KMoBr6 (R-3m)

This crystal was modelled from RbWBr6 (R-3m) by replacing W by Mo, then replacing Rb by K.

Method
The geometry is from r2SCAN (VASP, 450 eV cutoff) under symmetry constraints. Single-point runs followed with PBEsol+SOC (VASP). Values from the hybrid HSE06 (VASP) and PBEsol (VASP) follow a separate relaxation.

Computing times, on virtual CPUs of a shared Intel Xeon server
Method | k-points | One run
r2SCAN (VASP) | 6×6×6 | not given
PBEsol (VASP) | 6×6×6 | not given
PBEsol+SOC (VASP) | 6×6×6 | not given
MS0 (VASP) | 6×6×6 | not given
HSE06 (VASP) | 3×3×3 | not given
HSEsol (VASP) | 3×3×3 | not given
PBEsol+DMFT (w2dynamics) | 6×6×6 | 12 min on 8 CPUs
One run is the wall time to compute the 8-atom cell from scratch, at fixed geometry with those k-points, plus any analysis of its bands, orbitals and charges, which differs between methods. Semilocal runs correct the energies, forces and stresses of HSE06 (VASP) for a coarse k-mesh, and a single run's time leaves them out. DMFT's k-points and times are for primitive cells, which can have fewer atoms, and one run covers its bands and all the iterations of its loop.

A machine-learned potential finds that this structure, once disturbed, distorts and gains at least 6 meV per atom. The formation energy's elemental references include the Br2 molecule. The HSE06 k-mesh is coarse, which can put its gap about 0.05 eV off. Bulk KMoBr6 was computed with parallel spins. At its relaxed geometry under PBEsol, one antiparallel start ends about 45 meV per magnetic atom higher, and no other order was tried.

Structure
The crystal is trigonal (R-3m). Its primitive cell in extended XYZ format, in Å:
8
Lattice="5.0338 2.9063 2.9711 -5.0338 2.9063 2.9711 0 -5.8126 2.9711" pbc="T T T"
Br 1.765 -1.019 5.902
Br -1.765 1.019 3.011
Br 0 2.038 5.902
Br 0 -2.038 3.011
Br -1.765 -1.019 5.902
Br 1.765 1.019 3.011
K 0 0 0
Mo 0 0 4.457

Mo has 6 Br at 2.50 Å.

Properties
Property | r2SCAN | HSE06 | PBEsol | PBEsol+SOC
Band gap (eV) | 0.14 | 1.29 | 0.00 | 0.00
Formation energy (eV/atom) | −1.070 | −0.918 | −0.931 | n/a
Spin moment per atom (μB) | 0.12 | 0.12 | 0.12 | 0.12
Volume per atom (Å³) | 32.60 | 37.38 | 30.70 | n/a

The r2SCAN gap is so narrow that the bands may be crossed or inverted. Dynamical mean-field theory (PBEsol+DMFT in w2dynamics; U = 3.7 eV and J = 0.53 eV on Mo d; a static U of 3 eV on Br p) describes the paramagnet at 600 K. Such results depend on U and J, and some true Mott insulators stay metals. The paramagnet is a metal whose quasiparticles are damped, so its mass enhancement is rough. It has a mass enhancement of 1.8 and unscreened d moments of up to 1.0 μB.

Stability
At 0 K, the machine-learned potential MACE-MPA-0 finds almost no stiffness against one strain.